Relaxed structures: ZnGeN2

In ZnGeN2, every Ge atom was replaced by Si or Sn. Each began in the structure of ZnGeN2, and the atoms and the lattice relaxed within its symmetry.

ZnSiN2 (P-6m2), unstable to distortion according to a learned potential, relaxed in rev-vdW-DF2 (VASP):
{"group": "P-6m2", "cell": {"a": 3.178, "c": 5.518}, "sites": [["N", "1a", 0, 0, 0], ["N", "1d", "1/3", "2/3", 0.5], ["Si", "1e", "2/3", "1/3", 0], ["Zn", "1b", 0, 0, 0.5]]}
